Relaxed structures: MgZnO2

Films of MgZnO2 with (100) faces were cut to different thicknesses. Each has the bulk's composition, and bare surfaces. The in-plane lattice was held at the bulk's, and all atoms relaxed.

The (100) surface of MgZnO2 (C2/m), 6.4 Å film, relaxed in PBE (VASP):
12
Lattice="3.0434 0 0 0 6.0644 0 0 0 17.3157" pbc="T T F"
O 0 1.53 6.473
Mg 1.522 3.026 6.547
O 0 4.524 6.506
Zn 1.522 6.055 6.534
O 1.522 3.08 8.624
Zn 0 1.523 8.658
Mg 0 4.555 8.658
O 1.522 6.031 8.692
Mg 1.522 0.02 10.768
O 0 1.516 10.842
Zn 1.522 3.056 10.781
O 0 4.586 10.81

The (100) surface of MgZnO2 (C2/m), 12.9 Å film, relaxed in PBE (VASP):
24
Lattice="3.0434 0 0 0 6.0644 0 0 0 23.748" pbc="T T F"
O 0 1.533 6.465
Mg 1.522 3.031 6.548
O 0 4.524 6.505
Zn 1.522 6.05 6.534
Zn 0 1.513 8.628
O 1.522 3.081 8.63
Mg 0 4.562 8.666
O 1.522 6.032 8.692
Mg 1.522 0.026 10.817
O 0 1.501 10.795
Zn 1.522 3.045 10.786
O 0 4.6 10.803
Mg 0 4.543 12.931
O 1.522 6.033 12.945
Zn 0 1.524 12.962
O 1.522 3.068 12.953
Mg 1.522 0.007 15.082
O 0 1.488 15.118
Zn 1.522 3.056 15.12
O 0 4.601 15.055
O 1.522 0.045 17.243
Mg 0 1.538 17.2
Zn 0 4.584 17.214
O 1.522 3.036 17.283

The (100) surface of MgZnO2 (C2/m), 19.3 Å film, relaxed in PBE (VASP):
36
Lattice="3.0434 0 0 0 6.0644 0 0 0 30.1802" pbc="T T F"
O 0 1.534 6.464
Mg 1.522 3.031 6.548
O 0 4.525 6.505
Zn 1.522 6.05 6.534
Zn 0 1.513 8.627
O 1.522 3.081 8.63
Mg 0 4.563 8.666
O 1.522 6.033 8.692
Mg 1.522 0.026 10.816
O 0 1.501 10.796
Zn 1.522 3.047 10.784
O 0 4.602 10.801
O 1.522 3.072 12.946
Mg 0 4.548 12.931
O 1.522 6.033 12.945
Zn 0 1.519 12.962
Mg 1.522 0.014 15.09
O 0 1.49 15.117
Zn 1.522 3.046 15.09
O 0 4.602 15.063
O 1.522 0.059 17.235
Mg 0 1.544 17.249
O 1.522 3.019 17.235
Zn 0 4.573 17.219
Mg 1.522 0.002 19.364
O 0 1.49 19.379
Zn 1.522 3.045 19.396
O 0 4.591 19.384
O 1.522 0.059 21.489
Mg 0 1.529 21.515
O 1.522 3.011 21.551
Zn 0 4.579 21.553
Zn 1.522 0.042 23.646
Mg 1.522 3.061 23.632
O 0 1.567 23.675
O 0 4.558 23.716
